Relaxed structures: Cd4Hg3S5Se2

In Cd4Hg3S5Se2, one Se atom in 6 (next to 3 Cd and 1 Hg) was replaced by Cl, Sb or I. All runs used one cell of 42 atoms, in which the atoms and the lattice relaxed.

Cd4Hg3S5Se2 (Cm), relaxed in GAM (VASP):
{"group": "Cm", "cell": {"a": 7.499, "b": 4.329, "c": 24.89, "beta": 95.77}, "sites": [["Cd", "2a", 0.0722, 0.5, 0.7165], ["Cd", "2a", 0.142, 0, 0.426], ["Cd", "2a", 0.2156, 0.5, 0.1468], ["Cd", "2a", 0.2849, 0, 0.8547], ["Hg", "2a", 0.3589, 0.5, 0.5767], ["Hg", "2a", 0.4286, 0, 0.2857], ["Hg", "2a", 0.4978, 0.5, 0.9932], ["S", "2a", 0.0372, 0.5, 0.6116], ["S", "2a", 0.1069, 0, 0.3207], ["S", "2a", 0.2499, 0, 0.7497], ["S", "2a", 0.393, 0, 0.1791], ["S", "2a", 0.4624, 0.5, 0.8874], ["Se", "2a", 0.1787, 0.5, 0.0361], ["Se", "2a", 0.3219, 0.5, 0.4657]]}

Cd4Hg3S5Se2 (started in Cm), relaxed in HSE06 (our DFT code):
{"group": "R3m", "cell": {"a": 4.226, "c": 72.406}, "sites": [["Cd", "3a", 0, 0, 0.2845], ["Cd", "3a", 0, 0, 0.4279], ["Cd", "3a", 0, 0, 0.7148], ["Cd", "3a", 0, 0, 0.8581], ["Hg", "3a", 0, 0, 0.0019], ["Hg", "3a", 0, 0, 0.1412], ["Hg", "3a", 0, 0, 0.5714], ["S", "3a", 0, 0, 0.0372], ["S", "3a", 0, 0, 0.4631], ["S", "3a", 0, 0, 0.6069], ["S", "3a", 0, 0, 0.7501], ["S", "3a", 0, 0, 0.8933], ["Se", "3a", 0, 0, 0.1781], ["Se", "3a", 0, 0, 0.3213]]}

Cl substituting for Se (next to 3 Cd and 1 Hg) in Cd4Hg3S5Se2 (Cm), 1 in 6, relaxed in r2SCAN (our DFT code):
42
Lattice="-6.3563 -3.6698 0.0014 -0.0013 -7.3374 0.0007 2.1146 1.2209 24.2491" pbc="T T T"
Se -2.116 -6.113 0.867
Se -4.237 -2.449 0.854
Se -0.002 -2.444 0.853
Cd -2.12 -6.115 3.531
Cd -4.238 -2.448 3.511
Cd -0.002 -2.446 3.511
S -4.242 -4.892 4.303
S 0.002 -4.89 4.302
S -2.12 -1.227 4.302
Hg -4.271 -4.873 6.866
Hg 0.033 -4.872 6.865
Hg -2.119 -1.262 6.865
S -4.213 -7.323 7.729
S -0.028 -7.323 7.727
S -2.12 -3.7 7.727
Cd -4.33 -7.391 10.224
Cd -2.121 -3.566 10.223
Cd 0.088 -0.053 10.222
Cl -2.121 -6.116 11.117
Se -4.239 -2.448 11.309
Se -0.002 -2.447 11.309
Hg -4.24 -2.448 14.032
Hg -0.003 -2.447 14.031
Hg -2.122 -6.116 14.562
S -4.269 -4.878 14.851
S 0.024 -4.877 14.852
S -2.122 -1.258 14.851
Cd -4.268 -4.88 17.433
Cd 0.021 -4.879 17.434
Cd -2.123 -1.255 17.432
S -4.227 -7.331 18.198
S -0.021 -7.331 18.197
S -2.124 -3.689 18.197
Cd -4.239 -7.338 20.767
Cd -0.009 -7.338 20.767
Cd -2.124 -3.675 20.767
S -2.124 -6.117 21.537
S -4.243 -2.449 21.524
S -0.005 -2.449 21.523
Hg -4.245 -9.783 24.092
Hg -2.119 -6.114 24.107
Hg -0.003 -2.452 24.091

Cl substituting for Se (next to 3 Cd and 1 Hg) in Cd4Hg3S5Se2 (Cm), 1 in 6, relaxed in PBEsol (our DFT code):
42
Lattice="-6.2965 -3.6353 0.0019 -0.0014 -7.2682 0.001 2.0933 1.2086 24.0564" pbc="T T T"
Se -0.002 -2.421 0.85
Se -2.096 -6.055 0.862
Se -4.196 -2.426 0.851
Cd -2.1 -6.057 3.502
Cd -4.198 -2.425 3.486
Cd -0.002 -2.423 3.485
S -4.202 -4.846 4.274
S 0.002 -4.844 4.273
S -2.1 -1.215 4.273
Hg -4.228 -4.829 6.812
Hg 0.028 -4.829 6.811
Hg -2.099 -1.246 6.811
S -4.176 -7.256 7.662
S -0.026 -7.255 7.661
S -2.1 -3.662 7.661
Cd -4.283 -7.318 10.139
Cd -2.101 -3.54 10.138
Cd 0.081 -0.049 10.137
Cl -2.102 -6.058 11.035
Se -4.2 -2.425 11.223
Se -0.003 -2.424 11.222
Hg -4.202 -2.426 13.912
Hg -0.005 -2.425 13.911
Hg -2.104 -6.059 14.443
S -4.234 -4.831 14.736
S 0.026 -4.83 14.736
S -2.103 -1.25 14.735
Cd -4.228 -4.835 17.296
Cd 0.018 -4.835 17.296
Cd -2.104 -1.243 17.295
S -4.19 -7.264 18.055
S -0.022 -7.263 18.054
S -2.105 -3.655 18.054
Cd -4.201 -7.27 20.601
Cd -0.01 -7.27 20.6
Cd -2.105 -3.641 20.6
S -2.105 -6.06 21.37
S -4.204 -2.427 21.358
S -0.006 -2.427 21.357
Hg -4.206 -9.692 23.9
Hg -2.101 -6.058 23.912
Hg -0.004 -2.428 23.898

Cl substituting for Se (next to 3 Cd and 1 Hg) in Cd4Hg3S5Se2 (Cm), 1 in 6, relaxed in GAM (VASP):
42
Lattice="-6.5095 -3.7583 0.001 -0.0008 -7.5152 0.0005 2.167 1.2511 24.9218" pbc="T T T"
Se -2.171 -6.263 0.889
Se -4.34 -2.506 0.885
Se -0.001 -2.505 0.885
Cd -2.173 -6.264 3.625
Cd -4.342 -2.506 3.619
Cd -0.002 -2.506 3.619
S -4.344 -5.011 4.429
S -0.001 -5.011 4.429
S -2.172 -1.256 4.429
Hg -4.355 -5.003 7.046
Hg 0.013 -5.003 7.045
Hg -2.17 -1.269 7.045
S -4.327 -7.508 7.957
S -0.016 -7.507 7.957
S -2.171 -3.775 7.957
Cd -4.438 -7.572 10.501
Cd -2.171 -3.646 10.501
Cd 0.096 -0.056 10.5
Cl -2.172 -6.264 11.423
Se -4.341 -2.506 11.616
Se -0.001 -2.506 11.615
Hg -4.34 -2.506 14.424
Hg -0.001 -2.505 14.424
Hg -2.171 -6.263 14.88
S -4.356 -5.002 15.286
S 0.014 -5.002 15.286
S -2.171 -1.271 15.285
Cd -4.365 -4.998 17.93
Cd 0.021 -4.998 17.93
Cd -2.171 -1.28 17.93
S -4.331 -7.511 18.708
S -0.013 -7.51 18.708
S -2.172 -3.771 18.708
Cd -4.341 -7.516 21.33
Cd -0.004 -7.516 21.329
Cd -2.172 -3.76 21.329
S -2.173 -6.264 22.116
S -4.342 -2.507 22.115
S -0.003 -2.507 22.114
Hg -4.344 -10.022 24.759
Hg -2.172 -6.264 24.758
Hg -0.003 -2.508 24.758

Cl substituting for Se (next to 3 Cd and 1 Hg) in Cd4Hg3S5Se2 (Cm), 1 in 6, relaxed in HSE06 (our DFT code):
42
Lattice="-6.3588 -3.6713 -0.0003 0.0003 -7.3431 -0.0002 2.1206 1.2243 24.3043" pbc="T T T"
Se -2.118 -6.118 0.856
Se -4.239 -2.45 0.85
Se -0.002 -2.447 0.85
Cd -2.118 -6.119 3.525
Cd -4.239 -2.448 3.516
Cd 0 -2.447 3.517
S -4.24 -4.895 4.311
S 0.003 -4.894 4.311
S -2.119 -1.225 4.311
Hg -4.256 -4.885 6.872
Hg 0.019 -4.885 6.872
Hg -2.119 -1.244 6.872
S -4.224 -7.334 7.728
S -0.013 -7.335 7.728
S -2.119 -3.687 7.728
Cd -4.342 -7.402 10.228
Cd -2.119 -3.551 10.227
Cd 0.104 -0.06 10.228
Cl -2.119 -6.119 11.072
Se -4.239 -2.447 11.331
Se 0.001 -2.447 11.331
Hg -4.239 -2.448 14.058
Hg 0 -2.448 14.059
Hg -2.119 -6.119 14.614
S -4.266 -4.88 14.89
S 0.027 -4.88 14.89
S -2.12 -1.255 14.891
Cd -4.266 -4.879 17.478
Cd 0.028 -4.879 17.478
Cd -2.119 -1.256 17.478
S -4.223 -7.334 18.253
S -0.015 -7.334 18.253
S -2.119 -3.689 18.253
Cd -4.235 -7.341 20.823
Cd -0.002 -7.341 20.824
Cd -2.119 -3.674 20.824
S -2.118 -6.119 21.603
S -4.239 -2.447 21.593
S 0.001 -2.448 21.593
Hg -4.239 -9.789 24.159
Hg -2.117 -6.118 24.17
Hg 0.001 -2.449 24.16

Sb substituting for Se (next to 3 Cd and 1 Hg) in Cd4Hg3S5Se2 (Cm), 1 in 6, relaxed in r2SCAN (our DFT code):
42
Lattice="-6.3366 -3.6585 -0.0002 -0.0002 -7.3167 -0.0001 2.1129 1.2199 24.3284" pbc="T T T"
Se -2.113 -6.098 0.856
Se -4.225 -2.44 0.884
Se -0.001 -2.439 0.884
Cd -2.112 -6.097 3.502
Cd -4.224 -2.439 3.543
Cd 0 -2.439 3.543
S -2.113 -8.527 4.318
S -4.216 -4.883 4.318
S -0.008 -4.882 4.318
Hg -2.112 -8.483 6.886
Hg -4.179 -4.904 6.886
Hg -0.046 -4.904 6.885
S -4.264 -7.34 7.728
S -2.112 -3.613 7.727
S 0.04 -0.023 7.728
Cd -4.345 -7.387 10.27
Cd -2.111 -3.518 10.27
Cd 0.122 -0.07 10.27
Sb -2.112 -6.097 11.219
Se -4.224 -2.439 11.403
Se 0 -2.438 11.403
Hg -2.112 -6.097 13.88
Hg -4.223 -2.438 14.193
Hg 0.001 -2.438 14.193
S -2.112 -8.521 14.941
S -4.211 -4.885 14.941
S -0.012 -4.885 14.94
Cd -2.112 -8.535 17.487
Cd -4.223 -4.878 17.487
Cd 0 -4.878 17.486
S -4.224 -7.316 18.285
S -2.111 -3.658 18.285
S 0.001 0.001 18.286
Cd -4.224 -7.317 20.834
Cd 0 -7.315 20.834
Cd -2.11 -3.659 20.834
S -2.113 -6.098 21.624
S -4.222 -2.439 21.622
S 0.001 -2.437 21.622
Hg -2.12 -6.102 24.174
Hg -4.217 -2.443 24.173
Hg 0 -2.43 24.173

Sb substituting for Se (next to 3 Cd and 1 Hg) in Cd4Hg3S5Se2 (Cm), 1 in 6, relaxed in PBEsol (our DFT code):
42
Lattice="-6.2783 -3.6248 -0.0002 -0.0006 -7.2486 -0.0001 2.0933 1.2086 24.1366" pbc="T T T"
Se -2.093 -6.04 0.853
Se -4.186 -2.418 0.876
Se -0.001 -2.416 0.877
Cd -2.093 -6.041 3.482
Cd -4.186 -2.417 3.516
Cd 0 -2.416 3.516
S -2.094 -8.449 4.287
S -4.179 -4.837 4.287
S -0.007 -4.837 4.287
Hg -2.094 -8.412 6.835
Hg -4.147 -4.855 6.835
Hg -0.039 -4.855 6.834
S -4.221 -7.269 7.667
S -2.093 -3.585 7.666
S 0.034 -0.02 7.666
Cd -4.293 -7.311 10.179
Cd -2.092 -3.5 10.178
Cd 0.108 -0.061 10.178
Sb -2.093 -6.041 11.183
Se -4.185 -2.417 11.31
Se 0 -2.415 11.31
Hg -2.093 -6.041 13.844
Hg -4.185 -2.416 14.051
Hg 0 -2.416 14.051
S -2.093 -8.45 14.822
S -4.179 -4.836 14.822
S -0.006 -4.836 14.821
Cd -4.188 -4.831 17.347
Cd 0.003 -4.83 17.346
Cd -2.092 -1.211 17.347
S -4.183 -7.247 18.138
S -0.003 -7.247 18.138
S -2.092 -3.628 18.138
Cd -4.185 -7.248 20.664
Cd -0.001 -7.247 20.664
Cd -2.091 -3.626 20.664
S -2.094 -6.041 21.455
S -4.184 -2.417 21.451
S 0 -2.415 21.451
Hg -2.099 -6.044 23.98
Hg -4.179 -2.42 23.976
Hg 0.001 -2.409 23.976

Sb substituting for Se (next to 3 Cd and 1 Hg) in Cd4Hg3S5Se2 (Cm), 1 in 6, relaxed in GAM (VASP):
42
Lattice="-6.5018 -3.7538 -0.0004 0 -7.5077 -0.0002 2.1686 1.252 25.0081" pbc="T T T"
Se -4.336 -10.01 0.899
Se -2.17 -6.258 0.89
Se -0.001 -2.504 0.899
Cd -4.336 -10.01 3.633
Cd -2.169 -6.257 3.621
Cd -0.001 -2.504 3.634
S -2.168 -8.755 4.436
S -4.332 -5.008 4.436
S -0.005 -5.008 4.437
Hg -2.167 -8.743 7.058
Hg -4.32 -5.013 7.058
Hg -0.013 -5.013 7.06
S -4.356 -7.52 7.946
S -2.167 -3.728 7.944
S 0.023 -0.013 7.945
Cd -4.441 -7.569 10.536
Cd -2.166 -3.628 10.534
Cd 0.11 -0.062 10.534
Sb -2.165 -6.255 11.603
Se -4.333 -2.502 11.692
Se 0.001 -2.501 11.693
Hg -2.165 -6.255 14.34
Hg -4.333 -2.501 14.61
Hg 0.002 -2.501 14.61
S -4.34 -5 15.387
S 0.01 -5 15.388
S -2.165 -1.259 15.388
Cd -4.333 -5.004 17.989
Cd 0.002 -5.004 17.99
Cd -2.166 -1.25 17.99
S -4.331 -7.505 18.798
S 0 -7.506 18.797
S -2.166 -3.755 18.797
Cd -4.334 -7.507 21.399
Cd -2.166 -3.753 21.399
Cd 0.001 0.001 21.399
S -2.166 -6.256 22.209
S -4.333 -2.502 22.212
S 0.001 -2.502 22.212
Hg -2.17 -6.258 24.833
Hg -4.333 -2.504 24.839
Hg 0 -2.501 24.839

Sb substituting for Se (next to 3 Cd and 1 Hg) in Cd4Hg3S5Se2 (Cm), 1 in 6, relaxed in HSE06 (our DFT code):
42
Lattice="-6.3389 -3.6598 -0.0001 -0.0001 -7.3194 0 2.1132 1.22 24.3573" pbc="T T T"
Se -2.113 -6.099 0.857
Se -4.226 -2.441 0.874
Se -0.001 -2.44 0.874
Cd -2.113 -6.1 3.511
Cd -4.226 -2.44 3.537
Cd 0 -2.44 3.537
S -2.113 -8.533 4.326
S -4.22 -4.883 4.326
S -0.006 -4.883 4.326
Hg -2.113 -8.508 6.89
Hg -4.199 -4.895 6.89
Hg -0.027 -4.895 6.89
S -4.254 -7.336 7.728
S -2.113 -3.628 7.728
S 0.028 -0.016 7.728
Cd -4.329 -7.379 10.273
Cd -2.113 -3.541 10.273
Cd 0.103 -0.059 10.273
Sb -2.113 -6.1 11.294
Se -4.226 -2.44 11.398
Se 0 -2.44 11.398
Hg -2.113 -6.099 13.966
Hg -4.225 -2.44 14.177
Hg 0 -2.439 14.177
S -4.227 -4.878 14.954
S 0.002 -4.878 14.954
S -2.113 -1.222 14.954
Cd -4.228 -4.878 17.504
Cd 0.003 -4.878 17.504
Cd -2.113 -1.223 17.504
S -4.223 -7.318 18.311
S -0.003 -7.317 18.311
S -2.112 -3.663 18.311
Cd -4.226 -7.319 20.862
Cd -0.001 -7.318 20.862
Cd -2.112 -3.661 20.862
S -2.114 -6.1 21.664
S -4.225 -2.44 21.661
S 0 -2.439 21.661
Hg -2.117 -6.102 24.214
Hg -4.222 -2.442 24.21
Hg 0 -2.435 24.21

I substituting for Se (next to 3 Cd and 1 Hg) in Cd4Hg3S5Se2 (Cm), 1 in 6, relaxed in r2SCAN (our DFT code):
42
Lattice="-6.3802 -3.6836 0.0014 -0.0012 -7.3652 0.0007 2.1228 1.2256 24.3053" pbc="T T T"
Se -2.124 -6.136 0.843
Se -4.253 -2.459 0.842
Se -0.003 -2.453 0.841
Cd -2.128 -6.138 3.503
Cd -4.255 -2.457 3.501
Cd -0.002 -2.455 3.501
S -2.13 -8.593 4.276
S -4.255 -4.913 4.276
S -0.002 -4.911 4.275
Hg -4.272 -4.901 6.839
Hg 0.017 -4.9 6.838
Hg -2.127 -1.249 6.838
S -4.247 -7.361 7.693
S -0.011 -7.361 7.692
S -2.128 -3.694 7.692
Cd -4.48 -7.496 10.174
Cd -2.129 -3.424 10.172
Cd 0.223 -0.13 10.172
Se -4.255 -2.457 11.348
Se -0.002 -2.456 11.347
I -2.129 -6.139 11.359
Hg -4.256 -2.457 14.108
Hg -0.002 -2.456 14.107
Hg -2.13 -6.139 14.667
S -4.29 -4.893 14.927
S 0.03 -4.892 14.927
S -2.129 -1.268 14.926
Cd -4.287 -4.896 17.509
Cd 0.026 -4.895 17.508
Cd -2.13 -1.264 17.508
S -4.24 -7.357 18.262
S -0.023 -7.357 18.261
S -2.131 -3.706 18.261
Cd -4.254 -7.366 20.831
Cd -0.009 -7.365 20.83
Cd -2.131 -3.69 20.83
S -2.132 -6.14 21.592
S -4.258 -2.458 21.576
S -0.005 -2.457 21.575
Hg -4.257 -2.457 24.145
Hg -0.003 -2.457 24.144
Hg -2.13 -6.139 24.164

I substituting for Se (next to 3 Cd and 1 Hg) in Cd4Hg3S5Se2 (Cm), 1 in 6, relaxed in PBEsol (our DFT code):
42
Lattice="-6.3193 -3.6484 0.0018 -0.0013 -7.2946 0.0009 2.1012 1.2131 24.0963" pbc="T T T"
Se -2.104 -6.077 0.84
Se -4.212 -2.435 0.839
Se -0.002 -2.429 0.838
Cd -2.107 -6.079 3.477
Cd -4.214 -2.434 3.475
Cd -0.002 -2.432 3.474
S -2.109 -8.51 4.248
S -4.214 -4.866 4.248
S -0.002 -4.864 4.247
Hg -4.232 -4.854 6.787
Hg 0.016 -4.853 6.786
Hg -2.107 -1.237 6.786
S -4.206 -7.291 7.629
S -0.012 -7.29 7.627
S -2.108 -3.659 7.627
Cd -4.428 -7.419 10.09
Cd -2.109 -3.403 10.088
Cd 0.211 -0.124 10.087
I -2.109 -6.08 11.278
Se -4.215 -2.434 11.261
Se -0.002 -2.433 11.26
Hg -4.216 -2.434 13.984
Hg -0.004 -2.434 13.983
Hg -2.111 -6.081 14.48
S -4.251 -4.846 14.795
S 0.029 -4.846 14.795
S -2.11 -1.258 14.794
Cd -4.243 -4.852 17.355
Cd 0.019 -4.852 17.354
Cd -2.111 -1.247 17.354
S -4.203 -7.289 18.102
S -0.022 -7.289 18.101
S -2.112 -3.669 18.101
Cd -4.215 -7.296 20.648
Cd -0.01 -7.295 20.647
Cd -2.112 -3.655 20.647
S -2.113 -6.082 21.407
S -4.218 -2.435 21.393
S -0.006 -2.435 21.393
Hg -4.217 -2.434 23.936
Hg -0.004 -2.434 23.935
Hg -2.111 -6.081 23.951

I substituting for Se (next to 3 Cd and 1 Hg) in Cd4Hg3S5Se2 (Cm), 1 in 6, relaxed in GAM (VASP):
42
Lattice="-6.5379 -3.7746 0.0009 -0.0007 -7.5481 0.0005 2.1767 1.2567 25.0009" pbc="T T T"
Se -2.179 -6.29 0.88
Se -4.359 -2.517 0.882
Se -0.001 -2.516 0.881
Cd -2.182 -6.292 3.615
Cd -4.361 -2.518 3.617
Cd -0.003 -2.517 3.617
S -2.183 -8.806 4.419
S -4.36 -5.035 4.419
S -0.004 -5.034 4.418
Hg -4.371 -5.027 7.032
Hg 0.009 -5.026 7.031
Hg -2.18 -1.271 7.032
S -4.361 -7.549 7.929
S -2.181 -3.775 7.928
S -0.002 -0.001 7.927
Cd -4.591 -7.682 10.457
Cd -2.181 -3.509 10.456
Cd 0.229 -0.134 10.456
Se -4.36 -2.517 11.649
Se -0.002 -2.517 11.648
I -2.181 -6.291 11.67
Hg -4.359 -2.517 14.513
Hg 0 -2.516 14.513
Hg -2.18 -6.29 15.01
S -4.381 -5.02 15.369
S 0.021 -5.02 15.369
S -2.18 -1.284 15.369
Cd -4.39 -5.016 18.009
Cd 0.028 -5.016 18.009
Cd -2.18 -1.293 18.009
S -4.346 -7.541 18.784
S -0.016 -7.541 18.784
S -2.181 -3.791 18.784
Cd -4.358 -7.548 21.407
Cd -0.005 -7.548 21.406
Cd -2.181 -3.778 21.406
S -2.182 -6.291 22.196
S -4.361 -2.518 22.19
S -0.002 -2.517 22.19
Hg -2.182 -6.292 24.842
Hg -4.361 -2.518 24.838
Hg -0.002 -2.517 24.837

I substituting for Se (next to 3 Cd and 1 Hg) in Cd4Hg3S5Se2 (Cm), 1 in 6, relaxed in HSE06 (our DFT code):
42
Lattice="-6.3825 -3.6849 -0.0003 0.0003 -7.3704 -0.0002 2.1285 1.2289 24.3349" pbc="T T T"
Se -2.125 -6.141 0.836
Se -4.255 -2.459 0.837
Se -0.002 -2.456 0.837
Cd -2.126 -6.141 3.502
Cd -4.255 -2.457 3.503
Cd 0 -2.456 3.504
S -2.127 -8.597 4.286
S -4.253 -4.914 4.286
S 0 -4.914 4.286
Hg -4.265 -4.907 6.846
Hg 0.011 -4.907 6.846
Hg -2.127 -1.24 6.846
S -4.251 -7.368 7.696
S -0.002 -7.369 7.695
S -2.127 -3.688 7.695
Cd -4.481 -7.501 10.18
Cd -2.127 -3.423 10.18
Cd 0.228 -0.131 10.18
I -2.127 -6.142 11.351
Se -4.254 -2.456 11.357
Se 0.001 -2.456 11.357
Hg -4.255 -2.457 14.124
Hg 0 -2.457 14.124
Hg -2.127 -6.142 14.642
S -4.284 -4.897 14.939
S 0.03 -4.897 14.939
S -2.127 -1.262 14.939
Cd -4.282 -4.897 17.525
Cd 0.028 -4.898 17.525
Cd -2.127 -1.26 17.525
S -4.239 -7.361 18.29
S -0.015 -7.361 18.29
S -2.127 -3.703 18.29
Cd -4.251 -7.368 20.859
Cd -0.002 -7.368 20.86
Cd -2.127 -3.688 20.86
S -2.127 -6.141 21.629
S -4.254 -2.456 21.619
S 0.001 -2.456 21.619
Hg -2.127 -6.142 24.198
Hg -4.254 -2.456 24.187
Hg 0.001 -2.456 24.187
